Relaxed structures: In2Ga2PSbAs2

A uniaxial stress strained In2Ga2PSbAs2 along [010]. Positive strain is tensile. Indices refer to the conventional cell of the ordered crystal (C2). The atoms and the rest of the lattice relaxed, so that the only stress is the imposed one.

In2Ga2PSbAs2 (C2), +0.5% uniaxial strain along [010], relaxed in PBE (VASP):
{"group": "C2", "cell": {"a": 13.3, "b": 6.071, "c": 6.031, "beta": 116.42}, "sites": [["As", "4c", 0.2498, 0.9992, 0.7255], ["Ga", "4c", 0.1268, 0.7334, 0.396], ["In", "4c", 0.1267, 0.2684, 0.8612], ["P", "2b", 0, 0.5235, 0.5], ["Sb", "2a", 0, 0.9746, 0]]}

In2Ga2PSbAs2 (C2), +1% uniaxial strain along [010], relaxed in PBE (VASP):
{"group": "C2", "cell": {"a": 13.279, "b": 6.101, "c": 6.022, "beta": 116.43}, "sites": [["As", "4c", 0.2498, 0.9992, 0.7254], ["Ga", "4c", 0.1269, 0.7333, 0.3959], ["In", "4c", 0.1266, 0.2684, 0.8612], ["P", "2b", 0, 0.5235, 0.5], ["Sb", "2a", 0, 0.9746, 0]]}

In2Ga2PSbAs2 (C2), +1.5% uniaxial strain along [010], relaxed in PBE (VASP):
{"group": "C2", "cell": {"a": 13.258, "b": 6.132, "c": 6.013, "beta": 116.43}, "sites": [["As", "4c", 0.2497, 0.9993, 0.7254], ["Ga", "4c", 0.1269, 0.7332, 0.3959], ["In", "4c", 0.1266, 0.2684, 0.8612], ["P", "2b", 0, 0.5235, 0.5], ["Sb", "2a", 0, 0.9747, 0]]}

In2Ga2PSbAs2 (C2), +1.5% uniaxial strain along [010], other dimensions held, relaxed in PBE (VASP):
{"group": "C2", "cell": {"a": 13.322, "b": 6.132, "c": 6.04, "beta": 116.42}, "sites": [["As", "4c", 0.2497, 0.9992, 0.7255], ["Ga", "4c", 0.1268, 0.7333, 0.3958], ["In", "4c", 0.1266, 0.2683, 0.8612], ["P", "2b", 0, 0.5234, 0.5], ["Sb", "2a", 0, 0.9748, 0]]}
